Relaxed structures from a DFT study of Bi on La's site in La2O3 (Ia-3)

They can include metastable forms and reference structures, such as a clean host or a free molecule. Learned potentials proposed many of the starting structures, and made any amorphous part.

A periodic cell (32 La and 48 O atoms), relaxed in r2SCAN:
80
Lattice="0 0 -11.3787 0 11.3787 0 11.3787 0 0" pbc="T T T"
O 4.104 1.462 -10.218
O 7.274 4.227 -10.218
O 1.585 7.152 -10.218
O 9.794 9.916 -10.218
O 10.218 1.585 -9.916
O 1.16 4.104 -9.916
O 6.85 7.274 -9.916
O 4.529 9.794 -9.916
O 7.152 1.16 -9.794
O 4.227 4.529 -9.794
O 9.916 6.85 -9.794
O 1.462 10.218 -9.794
La 5.689 2.845 -8.863
La 0 8.534 -8.863
La 3.173 0 -8.534
La 8.863 0 -8.534
La 2.516 5.689 -8.534
La 8.205 5.689 -8.534
La 0 2.845 -8.205
La 5.689 8.534 -8.205
O 1.462 1.16 -7.274
O 9.916 4.529 -7.274
O 4.227 6.85 -7.274
O 7.152 10.218 -7.274
O 4.529 1.585 -7.152
O 6.85 4.104 -7.152
O 1.16 7.274 -7.152
O 10.218 9.794 -7.152
O 9.794 1.462 -6.85
O 1.585 4.227 -6.85
O 7.274 7.152 -6.85
O 4.104 9.916 -6.85
La 0 0 -5.689
La 5.689 0 -5.689
La 2.845 2.516 -5.689
La 8.534 3.173 -5.689
La 0 5.689 -5.689
La 5.689 5.689 -5.689
La 2.845 8.205 -5.689
La 8.534 8.863 -5.689
O 7.274 1.462 -4.529
O 4.104 4.227 -4.529
O 9.794 7.152 -4.529
O 1.585 9.916 -4.529
O 1.16 1.585 -4.227
O 10.218 4.104 -4.227
O 4.529 7.274 -4.227
O 6.85 9.794 -4.227
O 4.227 1.16 -4.104
O 7.152 4.529 -4.104
O 1.462 6.85 -4.104
O 9.916 10.218 -4.104
La 5.689 2.845 -3.173
La 0 8.534 -3.173
La 2.516 0 -2.845
La 8.205 0 -2.845
La 3.173 5.689 -2.845
La 8.863 5.689 -2.845
La 0 2.845 -2.516
La 5.689 8.534 -2.516
O 9.916 1.16 -1.585
O 1.462 4.529 -1.585
O 7.152 6.85 -1.585
O 4.227 10.218 -1.585
O 6.85 1.585 -1.462
O 4.529 4.104 -1.462
O 10.218 7.274 -1.462
O 1.16 9.794 -1.462
O 1.585 1.462 -1.16
O 9.794 4.227 -1.16
O 4.104 7.152 -1.16
O 7.274 9.916 -1.16
La 0 0 0
La 5.689 0 0
La 8.534 2.516 0
La 2.845 3.173 0
La 0 5.689 0
La 5.689 5.689 0
La 8.534 8.205 0
La 2.845 8.863 0

A periodic cell (1 Bi, 31 La and 48 O atoms, charge +2), relaxed in r2SCAN:
80
Lattice="0 0 -11.3787 0 11.3787 0 11.3787 0 0" pbc="T T T"
La 8.537 2.488 -11.352
La 2.842 3.176 -11.324
O 9.94 10.024 -10.474
O 4.145 1.475 -10.214
O 7.307 4.21 -10.23
O 1.583 7.216 -10.222
O 10.469 1.439 -10.026
O 1.167 4.153 -9.903
O 6.865 7.291 -9.938
O 4.449 9.793 -9.938
O 1.352 10.473 -9.945
O 7.215 1.159 -9.8
O 4.224 4.52 -9.791
O 9.935 6.93 -9.793
La 5.713 2.852 -8.854
La 0.029 8.539 -8.892
La 3.173 0.058 -8.532
La 2.53 5.719 -8.524
La 8.215 5.705 -8.536
La 8.889 11.35 -8.539
La 0.053 2.848 -8.205
La 5.67 8.533 -8.218
O 9.937 4.516 -7.294
O 4.222 6.868 -7.262
O 7.167 10.225 -7.309
O 1.47 1.168 -7.232
O 4.519 1.59 -7.155
O 6.865 4.117 -7.163
O 1.148 7.305 -7.17
O 10.216 9.794 -7.216
O 9.787 1.444 -6.928
O 1.589 4.226 -6.861
O 7.264 7.159 -6.873
O 4.085 9.936 -6.867
La 5.689 0.002 -5.694
La 2.853 2.526 -5.667
La 8.53 3.167 -5.712
La 0 5.688 -5.689
La 5.691 5.691 -5.689
La 2.842 8.213 -5.675
La 8.523 8.848 -5.713
La 0 11.377 -5.692
O 7.293 1.442 -4.516
O 4.115 4.218 -4.515
O 9.79 7.152 -4.524
O 1.59 9.934 -4.45
O 1.16 1.58 -4.165
O 10.224 4.071 -4.215
O 4.507 7.264 -4.223
O 6.855 9.791 -4.23
O 9.907 10.21 -4.152
O 4.212 1.149 -4.075
O 7.155 4.507 -4.118
O 1.442 6.864 -4.088
La 5.705 2.844 -3.164
La 11.322 8.527 -3.175
La 8.846 5.665 -2.862
La 8.204 11.317 -2.852
La 2.49 0.029 -2.84
La 3.164 5.67 -2.849
La 11.348 2.84 -2.494
La 5.667 8.521 -2.531
O 1.44 4.45 -1.593
O 7.151 6.854 -1.589
O 4.164 10.216 -1.587
O 10.209 7.225 -1.476
O 10.023 0.907 -1.44
O 6.931 1.587 -1.448
O 4.511 4.086 -1.444
O 0.905 9.944 -1.355
O 9.793 4.163 -1.164
O 4.07 7.166 -1.154
O 7.226 9.907 -1.169
O 1.432 1.354 -0.909
La 8.528 8.205 -0.063
La 5.685 0.004 -0.005
Bi 11.375 0.002 0
La 0 5.689 -0.003
La 5.688 5.687 -0.002
La 2.84 8.891 -0.033

A periodic cell (1 Bi, 31 La and 48 O atoms), relaxed in r2SCAN:
80
Lattice="0 0 -11.3787 0 11.3787 0 11.3787 0 0" pbc="T T T"
La 2.857 3.169 -11.366
Bi 0.015 11.366 -11.375
O 9.81 9.92 -10.258
O 4.126 1.462 -10.215
O 7.295 4.215 -10.224
O 1.595 7.168 -10.221
O 10.275 1.571 -9.924
O 1.181 4.116 -9.908
O 6.865 7.27 -9.922
O 4.524 9.793 -9.918
O 7.18 1.151 -9.799
O 4.241 4.527 -9.783
O 9.93 6.857 -9.795
O 1.459 10.273 -9.81
La 5.707 2.834 -8.871
La 0.012 8.552 -8.892
La 8.898 11.372 -8.553
La 3.184 0.014 -8.535
La 2.526 5.701 -8.53
La 8.221 5.682 -8.537
La 0.021 2.842 -8.207
La 5.7 8.537 -8.211
O 1.476 1.164 -7.262
O 9.929 4.52 -7.269
O 4.24 6.854 -7.272
O 7.17 10.22 -7.287
O 6.857 4.102 -7.16
O 1.163 7.285 -7.162
O 10.235 9.795 -7.168
O 4.538 1.589 -7.148
O 9.802 1.459 -6.857
O 1.603 4.226 -6.85
O 7.284 7.15 -6.858
O 4.107 9.915 -6.855
La 2.855 2.509 -5.678
La 8.528 3.167 -5.687
La 0.014 5.688 -5.69
La 5.702 5.684 -5.688
La 2.847 8.201 -5.687
La 8.544 8.862 -5.7
La 0.01 11.376 -5.687
La 5.698 11.371 -5.694
O 7.281 1.448 -4.522
O 4.114 4.222 -4.525
O 9.794 7.142 -4.533
O 1.594 9.915 -4.518
O 1.167 1.578 -4.211
O 10.229 4.089 -4.224
O 4.533 7.269 -4.227
O 6.859 9.783 -4.231
O 4.23 1.147 -4.096
O 7.156 4.519 -4.1
O 1.466 6.849 -4.098
O 9.92 10.211 -4.12
La 5.696 2.836 -3.17
La 11.37 8.533 -3.174
La 2.502 0.001 -2.825
La 3.181 5.684 -2.841
La 8.871 5.674 -2.848
La 8.22 11.362 -2.838
La 0.006 2.823 -2.495
La 5.69 8.528 -2.516
O 9.93 1.129 -1.585
O 1.471 4.516 -1.58
O 7.158 6.844 -1.588
O 4.223 10.218 -1.584
O 6.867 1.578 -1.46
O 4.534 4.099 -1.46
O 10.221 7.254 -1.469
O 1.128 9.795 -1.458
O 9.807 4.211 -1.156
O 4.101 7.157 -1.154
O 7.27 9.906 -1.165
O 1.588 1.452 -1.115
La 8.565 2.487 0.001
La 0.013 5.685 0
La 5.698 5.681 -0.001
La 8.547 8.207 -0.015
La 2.837 8.885 -0.006
La 5.7 11.376 -0.001

A periodic cell (1 Bi, 31 La and 48 O atoms, charge -2), relaxed in r2SCAN:
80
Lattice="0 0 -11.3787 0 11.3787 0 11.3787 0 0" pbc="T T T"
La 8.533 8.216 -11.373
La 2.815 3.138 -11.342
Bi 0.478 0.468 -10.909
O 4.18 1.478 -10.238
O 7.274 4.209 -10.249
O 1.586 7.14 -10.221
O 10.092 1.676 -9.892
O 1.153 4.171 -9.904
O 6.82 7.238 -9.93
O 9.492 9.715 -9.917
O 4.559 9.807 -9.906
O 7.145 1.159 -9.806
O 4.222 4.52 -9.79
O 9.909 6.773 -9.813
O 1.497 10.087 -9.704
La 5.707 2.835 -8.886
La 11.305 8.528 -8.88
La 3.148 0.043 -8.577
La 8.207 5.659 -8.558
La 2.506 5.7 -8.548
La 8.822 11.376 -8.526
La 0.05 2.802 -8.244
La 5.7 8.543 -8.217
O 9.909 4.517 -7.291
O 4.238 6.848 -7.291
O 7.133 10.223 -7.257
O 1.485 1.141 -7.206
O 4.528 1.592 -7.167
O 6.857 4.09 -7.154
O 1.14 7.261 -7.172
O 10.233 9.781 -7.096
O 1.601 4.214 -6.861
O 7.281 7.135 -6.865
O 4.097 9.903 -6.861
O 9.815 1.474 -6.829
La 2.845 2.496 -5.681
La 8.55 3.16 -5.688
La 5.693 5.686 -5.697
La 11.362 5.68 -5.728
La 2.833 8.195 -5.724
La 8.532 8.853 -5.69
La 5.663 11.357 -5.701
La 11.365 11.374 -5.677
O 7.247 1.448 -4.568
O 9.775 7.132 -4.561
O 1.578 9.898 -4.609
O 4.098 4.229 -4.532
O 10.231 4.12 -4.258
O 6.83 9.768 -4.25
O 1.171 1.572 -4.243
O 4.523 7.269 -4.243
O 4.217 1.129 -4.118
O 7.141 4.515 -4.111
O 1.457 6.811 -4.146
O 9.902 10.197 -4.104
La 5.665 2.821 -3.185
La 0.016 8.524 -3.166
La 8.227 0.008 -2.854
La 8.862 5.691 -2.862
La 3.166 5.692 -2.837
La 2.51 11.292 -2.849
La 0.006 2.855 -2.57
La 5.704 8.521 -2.528
O 9.726 1.462 -1.894
O 1.469 9.482 -1.665
O 1.479 4.549 -1.573
O 7.14 6.817 -1.613
O 4.296 10.22 -1.601
O 6.781 1.566 -1.483
O 4.529 4.094 -1.481
O 10.206 7.275 -1.487
O 1.682 1.486 -1.294
O 9.79 4.286 -1.157
O 4.131 7.125 -1.158
O 7.286 9.895 -1.181
La 8.535 2.502 -0.086
La 0.007 5.703 -0.02
La 5.69 5.654 -0.022
La 2.862 8.818 -0.006
La 5.708 11.36 -0.006

A periodic cell (1 Bi, 31 La and 48 O atoms, charge -1, atomic moments summing to 0.7 μB), relaxed in r2SCAN:
80
Lattice="0 0 -11.3787 0 11.3787 0 11.3787 0 0" pbc="T T T"
La 2.822 3.148 -11.364
La 8.548 8.224 -11.375
Bi 0.219 0.21 -11.172
O 4.135 1.463 -10.237
O 7.267 4.226 -10.231
O 1.586 7.131 -10.225
O 9.681 9.832 -10.064
O 10.137 1.616 -9.916
O 1.152 4.126 -9.918
O 6.841 7.266 -9.926
O 4.54 9.798 -9.918
O 7.14 1.156 -9.805
O 4.221 4.52 -9.802
O 9.909 6.813 -9.808
O 1.474 10.127 -9.765
La 5.696 2.835 -8.88
La 11.342 8.52 -8.87
La 3.156 0.015 -8.566
La 2.509 5.685 -8.546
La 8.203 5.678 -8.548
La 8.839 11.363 -8.536
La 0.025 2.814 -8.232
La 5.687 8.534 -8.214
O 1.472 1.143 -7.254
O 9.92 4.52 -7.292
O 4.23 6.843 -7.285
O 7.141 10.208 -7.27
O 4.529 1.579 -7.168
O 6.851 4.096 -7.159
O 1.16 7.258 -7.155
O 10.222 9.781 -7.12
O 1.588 4.211 -6.861
O 7.275 7.142 -6.856
O 4.098 9.911 -6.861
O 9.807 1.462 -6.85
La 2.843 2.499 -5.693
La 8.543 3.166 -5.702
La 5.692 5.684 -5.697
La 11.376 5.684 -5.705
La 2.842 8.194 -5.702
La 8.54 8.853 -5.686
La 5.685 11.367 -5.696
La 11.375 11.37 -5.691
O 1.582 9.899 -4.569
O 7.274 1.455 -4.548
O 4.106 4.221 -4.538
O 9.79 7.14 -4.54
O 1.165 1.576 -4.248
O 10.217 4.111 -4.248
O 4.533 7.266 -4.239
O 6.849 9.781 -4.24
O 4.235 1.15 -4.121
O 7.15 4.525 -4.114
O 1.463 6.832 -4.114
O 9.918 10.21 -4.102
La 5.688 2.833 -3.185
La 0.015 8.539 -3.156
La 2.519 11.333 -2.861
La 8.233 0.006 -2.842
La 3.175 5.677 -2.847
La 8.861 5.695 -2.849
La 11.371 2.845 -2.55
La 5.703 8.531 -2.529
O 9.84 1.317 -1.708
O 1.471 4.531 -1.582
O 7.149 6.841 -1.599
O 4.269 10.213 -1.6
O 6.821 1.573 -1.48
O 4.529 4.089 -1.468
O 10.219 7.279 -1.472
O 1.327 9.673 -1.549
O 1.626 1.465 -1.254
O 9.79 4.261 -1.167
O 4.12 7.132 -1.173
O 7.287 9.909 -1.171
La 8.529 2.511 -0.047
La 0 5.69 -0.014
La 5.694 5.676 -0.013
La 2.854 8.83 -0.018
La 5.698 11.366 -0.01

A periodic cell (1 Bi, 31 La and 48 O atoms, charge +1, atomic moments summing to 0.8 μB), relaxed in r2SCAN:
80
Lattice="0 0 -11.3787 0 11.3787 0 11.3787 0 0" pbc="T T T"
La 8.537 2.492 -11.364
La 2.842 3.181 -11.346
O 9.86 9.973 -10.359
O 4.13 1.476 -10.214
O 7.293 4.22 -10.227
O 1.579 7.196 -10.223
O 10.347 1.523 -9.97
O 1.166 4.139 -9.908
O 6.857 7.287 -9.931
O 4.481 9.798 -9.931
O 1.406 10.362 -9.867
O 7.186 1.16 -9.798
O 4.226 4.529 -9.788
O 9.926 6.896 -9.796
La 5.705 2.854 -8.859
La 0.014 8.548 -8.892
La 3.174 0.04 -8.534
La 2.52 5.715 -8.529
La 8.21 5.702 -8.539
La 8.884 11.364 -8.548
La 0.032 2.85 -8.204
La 5.673 8.539 -8.215
O 9.927 4.524 -7.287
O 4.22 6.866 -7.266
O 7.155 10.227 -7.3
O 1.468 1.17 -7.246
O 4.523 1.597 -7.152
O 6.859 4.115 -7.16
O 1.148 7.3 -7.164
O 10.216 9.799 -7.196
O 9.79 1.454 -6.895
O 1.591 4.236 -6.853
O 7.263 7.158 -6.867
O 4.087 9.931 -6.86
La 5.685 0.004 -5.693
La 11.375 0.002 -5.693
La 2.848 2.527 -5.674
La 8.531 3.171 -5.705
La 5.686 5.691 -5.691
La 11.375 5.693 -5.691
La 2.836 8.215 -5.681
La 8.521 8.86 -5.712
O 7.283 1.453 -4.524
O 4.106 4.226 -4.517
O 9.781 7.153 -4.531
O 1.582 9.931 -4.487
O 1.156 1.585 -4.19
O 10.219 4.085 -4.22
O 4.51 7.269 -4.227
O 6.847 9.79 -4.234
O 4.213 1.156 -4.086
O 7.152 4.517 -4.115
O 1.445 6.861 -4.096
O 9.902 10.215 -4.14
La 5.695 2.844 -3.17
La 11.336 8.535 -3.182
La 8.85 5.676 -2.856
La 2.489 0.019 -2.84
La 3.161 5.683 -2.844
La 8.196 11.344 -2.847
La 11.36 2.841 -2.494
La 5.665 8.53 -2.528
O 1.447 4.489 -1.587
O 7.143 6.855 -1.593
O 4.181 10.221 -1.585
O 9.967 1.027 -1.52
O 6.888 1.586 -1.456
O 4.516 4.098 -1.454
O 10.207 7.245 -1.476
O 1.01 9.871 -1.41
O 9.789 4.19 -1.162
O 4.077 7.166 -1.156
O 7.237 9.907 -1.169
O 1.511 1.411 -1.025
La 5.686 0.006 -0.004
Bi 11.376 0.002 -0.005
La 5.684 5.692 -0.002
La 11.375 5.692 -0.003
La 8.531 8.205 -0.039
La 2.831 8.892 -0.019

A periodic cell (1 Bi, 31 La and 48 O atoms, charge +2), relaxed in r2SCAN:
80
Lattice="0 0 -11.3787 0 11.3787 0 11.3787 0 0" pbc="T T T"
La 0.028 0.065 -11.368
La 8.547 8.233 -11.372
La 2.873 8.882 -11.368
O 7.26 4.235 -10.214
O 1.588 7.207 -10.202
O 9.871 9.942 -10.205
O 3.851 1.371 -10.06
O 10.212 1.603 -9.914
O 1.146 4.134 -9.923
O 6.814 7.325 -9.913
O 7.129 1.18 -9.81
O 4.219 4.503 -9.801
O 9.909 6.884 -9.765
O 4.475 9.98 -9.782
O 1.645 10.39 -9.622
La 5.696 2.864 -8.872
La 0.015 8.537 -8.84
Bi 3.224 0.002 -8.541
La 8.866 0.003 -8.538
La 2.518 5.692 -8.535
La 8.209 5.682 -8.535
La 0.018 2.841 -8.235
La 5.698 8.514 -8.202
O 1.649 0.989 -7.45
O 4.473 1.397 -7.291
O 9.915 4.492 -7.302
O 4.224 6.876 -7.274
O 7.128 10.201 -7.269
O 6.806 4.051 -7.157
O 10.207 9.778 -7.157
O 1.141 7.246 -7.149
O 3.849 10.01 -7.019
O 9.875 1.436 -6.865
O 1.591 4.171 -6.872
O 7.262 7.141 -6.866
La 2.875 2.497 -5.704
La 8.543 3.148 -5.703
La 5.682 5.69 -5.683
La 11.373 5.661 -5.686
La 2.8 8.181 -5.691
La 8.535 8.839 -5.686
La 0.031 11.311 -5.701
La 5.72 11.352 -5.675
O 7.258 1.426 -4.563
O 4.092 4.206 -4.551
O 9.808 7.15 -4.525
O 1.596 9.896 -4.489
O 1.19 1.581 -4.309
O 10.2 4.088 -4.241
O 4.512 7.29 -4.234
O 6.843 9.796 -4.224
O 4.239 1.147 -4.149
O 7.147 4.509 -4.12
O 1.459 6.851 -4.116
O 9.935 10.226 -4.126
La 5.681 2.852 -3.182
La 11.374 8.53 -3.147
La 3.171 5.69 -2.851
La 8.845 5.694 -2.855
La 2.53 0 -2.843
La 8.223 0.001 -2.84
La 0.007 2.853 -2.545
La 5.688 8.525 -2.509
O 9.942 1.155 -1.571
O 1.461 4.537 -1.574
O 7.149 6.865 -1.57
O 6.845 1.591 -1.466
O 4.511 4.095 -1.46
O 10.2 7.286 -1.454
O 4.239 10.227 -1.543
O 1.185 9.793 -1.384
O 1.594 1.479 -1.201
O 9.804 4.232 -1.179
O 4.088 7.173 -1.145
O 7.256 9.953 -1.125
La 5.718 0.029 -0.023
La 8.545 2.539 -0.007
La 2.799 3.192 -0.007
La 5.679 5.692 -0.008
La 11.366 5.716 -0.003

A periodic cell (1 Bi, 31 La and 48 O atoms), relaxed in r2SCAN:
80
Lattice="0 0 -11.3787 0 11.3787 0 11.3787 0 0" pbc="T T T"
La 0.027 0.012 -11.36
La 5.696 0.014 -11.373
La 8.542 2.51 -11.373
La 2.846 3.173 -11.374
La 5.691 5.693 -11.376
La 8.545 8.21 -11.373
La 2.855 8.887 -11.358
O 4.086 1.458 -10.223
O 7.281 4.228 -10.219
O 1.6 7.163 -10.214
O 9.813 9.921 -10.214
O 10.227 1.587 -9.912
O 1.161 4.111 -9.92
O 6.853 7.282 -9.911
O 4.554 9.82 -9.89
O 7.158 1.16 -9.787
O 4.227 4.529 -9.792
O 9.927 6.858 -9.787
O 1.496 10.239 -9.767
La 5.69 2.84 -8.874
La 0.025 8.542 -8.858
La 8.874 -0.001 -8.531
La 2.518 5.689 -8.534
La 8.217 5.684 -8.534
Bi 3.222 11.377 -8.537
La 0.025 2.832 -8.21
La 5.693 8.528 -8.198
O 1.493 1.134 -7.289
O 9.928 4.518 -7.278
O 4.228 6.848 -7.272
O 7.154 10.212 -7.278
O 4.556 1.561 -7.173
O 6.851 4.094 -7.159
O 10.222 9.785 -7.153
O 1.156 7.263 -7.146
O 1.598 4.213 -6.852
O 7.283 7.146 -6.851
O 4.075 9.927 -6.857
O 9.814 1.457 -6.85
La 2.86 2.492 -5.708
La 8.54 3.168 -5.695
La 0.006 5.679 -5.684
La 5.694 5.682 -5.69
La 2.84 8.203 -5.695
La 8.538 8.862 -5.688
La 0.02 11.359 -5.703
La 5.699 11.371 -5.691
O 7.281 1.456 -4.532
O 4.106 4.22 -4.533
O 9.8 7.151 -4.528
O 1.594 9.909 -4.514
O 1.176 1.578 -4.242
O 10.218 4.096 -4.23
O 4.53 7.273 -4.227
O 6.859 9.792 -4.223
O 4.235 1.152 -4.113
O 7.156 4.524 -4.103
O 1.47 6.846 -4.104
O 9.929 10.21 -4.104
La 5.692 2.841 -3.178
La 0.011 8.527 -3.163
La 2.526 0 -2.841
La 8.22 0 -2.841
La 3.18 5.688 -2.84
La 8.871 5.687 -2.845
La 0.013 2.845 -2.527
La 5.694 8.532 -2.511
O 9.934 1.161 -1.579
O 1.467 4.529 -1.584
O 7.159 6.85 -1.581
O 4.237 10.222 -1.573
O 6.861 1.588 -1.465
O 4.534 4.105 -1.463
O 10.218 7.276 -1.459
O 1.175 9.793 -1.447
O 1.593 1.468 -1.17
O 9.803 4.223 -1.159
O 4.106 7.161 -1.152
O 7.281 9.92 -1.157
La 0.008 5.698 -0.001

A periodic cell (1 Bi, 31 La and 48 O atoms, charge +1, atomic moments summing to 0.8 μB), relaxed in r2SCAN:
80
Lattice="0 0 -11.3787 0 11.3787 0 11.3787 0 0" pbc="T T T"
La 0.017 0.038 -11.376
La 8.531 8.218 -11.372
La 2.859 8.879 -11.374
O 7.266 4.228 -10.219
O 1.585 7.186 -10.21
O 9.835 9.928 -10.217
O 3.975 1.406 -10.145
O 10.206 1.595 -9.92
O 1.142 4.122 -9.928
O 6.823 7.292 -9.919
O 4.509 9.865 -9.866
O 7.133 1.168 -9.801
O 4.215 4.513 -9.802
O 9.915 6.871 -9.78
O 1.564 10.325 -9.696
La 5.685 2.853 -8.867
La 0.011 8.542 -8.849
Bi 3.216 0.004 -8.539
La 2.507 5.686 -8.539
La 8.204 5.688 -8.54
La 8.86 11.374 -8.54
La 0.013 2.833 -8.232
La 5.687 8.523 -8.213
O 1.565 1.05 -7.382
O 9.912 4.5 -7.301
O 4.215 6.861 -7.279
O 7.133 10.208 -7.276
O 4.507 1.503 -7.216
O 6.826 4.074 -7.159
O 1.143 7.255 -7.152
O 10.207 9.782 -7.158
O 9.837 1.445 -6.863
O 1.582 4.189 -6.867
O 7.262 7.141 -6.858
O 3.97 9.969 -6.939
La 2.86 2.496 -5.708
La 8.536 3.156 -5.702
La 5.677 5.684 -5.694
La 11.363 5.67 -5.696
La 2.811 8.19 -5.692
La 8.53 8.847 -5.694
La 0.017 11.334 -5.706
La 5.697 11.366 -5.689
O 7.262 1.442 -4.556
O 4.089 4.211 -4.542
O 9.789 7.146 -4.526
O 1.586 9.901 -4.51
O 1.169 1.581 -4.281
O 10.201 4.094 -4.239
O 4.514 7.28 -4.237
O 6.841 9.789 -4.233
O 4.229 1.153 -4.13
O 7.142 4.519 -4.117
O 1.452 6.841 -4.116
O 9.925 10.216 -4.119
La 5.684 2.844 -3.183
La 11.374 8.524 -3.163
La 8.208 -0.001 -2.853
La 2.521 11.374 -2.853
La 3.164 5.689 -2.849
La 8.846 5.685 -2.848
La 11.371 2.846 -2.539
La 5.678 8.532 -2.518
O 9.924 1.154 -1.585
O 1.453 4.528 -1.587
O 7.142 6.859 -1.586
O 4.229 10.226 -1.569
O 6.839 1.581 -1.468
O 4.509 4.091 -1.466
O 10.197 7.283 -1.461
O 1.167 9.793 -1.424
O 1.588 1.472 -1.196
O 9.793 4.227 -1.17
O 4.091 7.161 -1.155
O 7.264 9.932 -1.151
La 5.698 0.005 -0.008
La 8.53 2.522 -0.012
La 2.809 3.181 -0.005
La 5.681 5.684 -0.011
La 11.368 5.708 -0.009

A periodic cell (1 Bi, 31 La and 48 O atoms, charge -1, atomic moments summing to 0.6 μB), relaxed in r2SCAN:
80
Lattice="0 0 -11.3787 0 11.3787 0 11.3787 0 0" pbc="T T T"
La 5.693 0.005 -11.377
La 2.812 3.141 -11.377
La 5.683 5.691 -11.375
La 8.558 8.244 -11.365
La 2.843 8.853 -11.372
Bi 0.13 0.186 -11.229
O 4.116 1.47 -10.228
O 7.263 4.24 -10.216
O 1.581 7.13 -10.224
O 9.72 9.881 -10.075
O 10.111 1.615 -9.908
O 1.147 4.12 -9.917
O 6.845 7.286 -9.918
O 4.541 9.814 -9.911
O 7.127 1.168 -9.789
O 4.21 4.524 -9.794
O 9.905 6.831 -9.802
O 1.482 10.106 -9.733
La 5.684 2.847 -8.87
La 11.35 8.532 -8.859
La 3.136 0.011 -8.561
La 8.835 0 -8.523
La 2.503 5.693 -8.543
La 8.201 5.694 -8.543
La 0.007 2.822 -8.237
La 5.681 8.546 -8.206
O 1.461 1.159 -7.26
O 9.916 4.527 -7.288
O 4.226 6.852 -7.279
O 7.134 10.217 -7.256
O 4.522 1.59 -7.161
O 6.849 4.106 -7.15
O 1.158 7.265 -7.145
O 10.213 9.792 -7.114
O 1.581 4.217 -6.862
O 4.093 9.924 -6.852
O 9.798 1.476 -6.844
O 7.274 7.156 -6.846
La 5.68 0.003 -5.686
La 11.371 0.005 -5.688
La 2.842 2.512 -5.692
La 8.54 3.18 -5.691
La 5.685 5.693 -5.69
La 11.372 5.693 -5.697
La 2.838 8.206 -5.692
La 8.537 8.87 -5.673
O 1.575 9.911 -4.561
O 7.285 1.463 -4.526
O 4.096 4.235 -4.529
O 9.792 7.159 -4.528
O 1.158 1.588 -4.256
O 10.212 4.118 -4.239
O 4.531 7.283 -4.229
O 6.856 9.806 -4.213
O 4.234 1.164 -4.115
O 7.143 4.535 -4.102
O 1.456 6.848 -4.104
O 9.918 10.228 -4.09
La 5.681 2.844 -3.176
La 0.014 8.562 -3.139
La 2.518 11.35 -2.854
La 8.245 0.014 -2.815
La 3.167 5.695 -2.839
La 8.859 5.704 -2.844
La 0.008 2.854 -2.538
La 5.693 8.543 -2.51
O 9.91 1.283 -1.611
O 1.462 4.547 -1.579
O 7.151 6.856 -1.582
O 4.261 10.229 -1.585
O 6.84 1.588 -1.473
O 4.523 4.103 -1.461
O 10.216 7.285 -1.465
O 1.303 9.725 -1.512
O 1.637 1.491 -1.287
O 9.781 4.257 -1.167
O 4.111 7.144 -1.16
O 7.283 9.924 -1.159
La 8.517 2.528 -0.019
La 11.371 5.698 -0.003
